Relaxed structures: Nb5VIn2

In Nb5VIn2, every V atom was replaced by Ti or Ta. Each began in the structure of Nb5VIn2, and the atoms and the lattice relaxed within its symmetry.

Nb5VIn2 (I4/mmm), relaxed in WC (GPAW):
{"group": "I4/mmm", "cell": {"a": 4.728, "c": 12.765}, "sites": [["In", "4e", 0, 0, 0.2496], ["Nb", "2b", 0, 0, 0.5], ["Nb", "8g", 0, 0.5, 0.1117], ["V", "2a", 0, 0, 0]]}

Nb5VIn2 (I4/mmm), relaxed in mBEEF (VASP):
{"group": "I4/mmm", "cell": {"a": 4.734, "c": 12.829}, "sites": [["In", "4e", 0, 0, 0.2499], ["Nb", "2b", 0, 0, 0.5], ["Nb", "8g", 0, 0.5, 0.1104], ["V", "2a", 0, 0, 0]]}

Nb5VIn2 (I4/mmm), relaxed in r2SCAN+SOC (our DFT code):
{"group": "I4/mmm", "cell": {"a": 4.76, "c": 12.913}, "sites": [["In", "4e", 0, 0, 0.2499], ["Nb", "2b", 0, 0, 0.5], ["Nb", "8g", 0, 0.5, 0.1111], ["V", "2a", 0, 0, 0]]}

TiNb5In2 (I4/mmm), relaxed in PBEsol (our DFT code):
{"group": "I4/mmm", "cell": {"a": 4.807, "c": 12.555}, "sites": [["In", "4e", 0, 0, 0.2496], ["Nb", "2b", 0, 0, 0.5], ["Nb", "8g", 0, 0.5, 0.1146], ["Ti", "2a", 0, 0, 0]]}

TiNb5In2 (I4/mmm), relaxed in mBEEF (VASP):
{"group": "I4/mmm", "cell": {"a": 4.821, "c": 12.597}, "sites": [["In", "4e", 0, 0, 0.2497], ["Nb", "2b", 0, 0, 0.5], ["Nb", "8g", 0, 0.5, 0.1137], ["Ti", "2a", 0, 0, 0]]}

TiNb5In2 (I4/mmm), relaxed in r2SCAN+SOC (our DFT code):
{"group": "I4/mmm", "cell": {"a": 4.847, "c": 12.679}, "sites": [["In", "4e", 0, 0, 0.2497], ["Nb", "2b", 0, 0, 0.5], ["Nb", "8g", 0, 0.5, 0.1145], ["Ti", "2a", 0, 0, 0]]}

TiNb5In2 (I4/mmm), relaxed in HSE06 (our DFT code):
{"group": "I4/mmm", "cell": {"a": 4.819, "c": 12.739}, "sites": [["In", "4e", 0, 0, 0.2499], ["Nb", "2b", 0, 0, 0.5], ["Nb", "8g", 0, 0.5, 0.1131], ["Ti", "2a", 0, 0, 0]]}

TaNb5In2 (I4/mmm), relaxed in WC (GPAW):
{"group": "I4/mmm", "cell": {"a": 4.821, "c": 12.641}, "sites": [["In", "4e", 0, 0, 0.2504], ["Nb", "2b", 0, 0, 0.5], ["Nb", "8g", 0, 0.5, 0.1158], ["Ta", "2a", 0, 0, 0]]}

TaNb5In2 (I4/mmm), relaxed in mBEEF (VASP):
{"group": "I4/mmm", "cell": {"a": 4.81, "c": 12.746}, "sites": [["In", "4e", 0, 0, 0.2503], ["Nb", "2b", 0, 0, 0.5], ["Nb", "8g", 0, 0.5, 0.1136], ["Ta", "2a", 0, 0, 0]]}

TaNb5In2 (I4/mmm), relaxed in r2SCAN+SOC (our DFT code):
{"group": "I4/mmm", "cell": {"a": 4.854, "c": 12.779}, "sites": [["In", "4e", 0, 0, 0.2503], ["Nb", "2b", 0, 0, 0.5], ["Nb", "8g", 0, 0.5, 0.1152], ["Ta", "2a", 0, 0, 0]]}
